Computed properties of ScNi3B2 (P6/mmm)

ScNi3B2 was modelled from ScCo3B2 (P6/mmm) by replacing Co by Ni.

The geometry is from PBEsol (VASP, 520 eV cutoff) under symmetry constraints. Values from the machine-learned potential PET-OMat-S follow a separate relaxation.

Computing times, on virtual CPUs of a shared Intel Xeon server
Method | k-points | One run
PBEsol (VASP) | 9×9×13 | 71 s on 1 CPU
r2SCAN (VASP) | 9×9×13 | 2.1 min on 2 CPUs
PET-OMat-S | n/a | under 1 s on 1 CPU
One run is the wall time to compute the 6-atom cell from scratch, at fixed geometry with those k-points, plus any analysis of its bands, orbitals and charges, which differs between methods.

A machine-learned potential finds that this structure, once disturbed, distorts and gains at least 40 meV per atom. The properties listed below are for a state with no moment on Ni. The density of states is a broadened average over interpolated bands, and can be 20% or more from the value at the Fermi level itself.

data_ScNi3B2
_symmetry_space_group_name_H-M 'P6/mmm'
_symmetry_Int_Tables_number 191
_cell_length_a 4.786
_cell_length_b 4.786
_cell_length_c 3.084
_cell_angle_alpha 90
_cell_angle_beta 90
_cell_angle_gamma 120
loop_
_atom_site_label
_atom_site_fract_x
_atom_site_fract_y
_atom_site_fract_z
B1 0.3333 0.6667 0
Sc1 0 0 0
Ni1 0 0.5 0.5

At 0 K, PBEsol finds no imaginary vibration at the zone centre, though PET-OMat-S finds it unstable, with imaginary vibration in a supercell of 48 atoms (down to 172i cm⁻¹).

Formation energy (eV/atom): PBEsol gives −0.536, PET-OMat-S gives −0.499
Volume per atom (Å³): PBEsol gives 10.20, PET-OMat-S gives 10.45
Bulk modulus (GPa): PET-OMat-S gives 205
Density of states at E_F (states/eV per atom): PBEsol gives 0.63
Shear modulus (GPa): PET-OMat-S gives 109
Debye temperature from elasticity (K): PET-OMat-S gives 623
Highest phonon at Γ (cm⁻¹): PBEsol gives 630, PET-OMat-S gives 604

It has no band gap in PBEsol.